Relaxed structures: SrCaTi2O6

Films of SrCaTi2O6 with (100) faces were cut to different thicknesses. Each has the bulk's composition, and bare surfaces. The in-plane lattice was held at the bulk's, and all atoms relaxed.

The (100) surface of SrCaTi2O6 (I-42m), 5.4 Å film, relaxed in PBEsol:
20
Lattice="5.4052 0 0 0 7.8052 0 0 0 17.8856" pbc="T T F"
O 1.446 2.067 6.68
O 3.96 5.738 6.68
Sr 2.703 0 7.238
Ca 2.703 3.903 7.459
O 0 0 7.894
Ti 0.214 1.978 7.939
Ti 5.192 5.827 7.939
O 0 3.903 8.033
O 3.68 1.987 8.261
O 1.726 5.818 8.261
O 0.977 1.916 9.625
O 4.428 5.89 9.625
O 2.703 0 9.853
Ti 2.916 1.925 9.946
Ti 2.489 5.88 9.946
O 2.703 3.903 9.992
Ca 0 0 10.427
Sr 0 3.903 10.648
O 4.148 1.835 11.205
O 1.257 5.97 11.205
